Tetragonal TaTiIr2 from first principles

TaTiIr2 was modelled from TaNbRu2 (P4/mmm; itself made from TaRu by substitution) by replacing Ru by Ir, then replacing Nb by Ti.

How was it computed?
The geometry is from PBEsol (VASP, 450 eV cutoff) under symmetry constraints. Single-point runs followed with r2SCAN (VASP). Values from the machine-learned potential MACE-MPA-0 follow a separate relaxation.

Computing times, on virtual CPUs of a shared server
Method | k-points | One run
PBEsol (VASP) | 12×12×5 | 72 s on 1 CPU
r2SCAN (VASP) | 12×12×5 | 2.5 min on 1 CPU
MACE-MPA-0 | n/a | under 1 s on 1 CPU
One run is the wall time to compute the 4-atom cell from scratch, at fixed geometry with those k-points, plus any analysis of its bands, orbitals and charges, which differs between methods.

The density of states is a broadened average over interpolated bands, and can be 20% or more from the value at the Fermi level itself. The Fermi velocity is from interpolated bands, which at times puts it 10 to 20% too low.

Where are the atoms?
The crystal is tetragonal (P4/mmm). Its primitive cell in extended XYZ format, in Å:
4
Lattice="-2.892 0 0 0 -2.892 0 0 0 7.2183" pbc="T T T"
Ti -1.446 -1.446 3.609
Ir 0 0 5.277
Ir 0 0 1.942
Ta -1.446 -1.446 0

What is known of its stability?
At 0 K, PBEsol finds no imaginary vibration at the zone centre.

What does the calculation predict?
Property | PBEsol | MACE-MPA-0 | r2SCAN
Formation energy (eV/atom) | −0.732 | −0.722 | n/a
Volume per atom (Å³) | 15.09 | 15.44 | n/a
Bulk modulus (GPa) | n/a | 267 | n/a
Density of states at E_F (states/eV per atom) | 0.64 | n/a | 0.54
Highest phonon at Γ (cm⁻¹) | 289 | 255 | n/a
Mean Fermi velocity (10⁵ m/s) | 4.0 | n/a | 4.5

It has no band gap in PBEsol, and the states at the Fermi level are mainly Ti d, Ir d and Ta d. With 16×16×6 k-points in place of 12×12×5, PBEsol gives a mean Fermi velocity of 4.4 × 10⁵ m/s.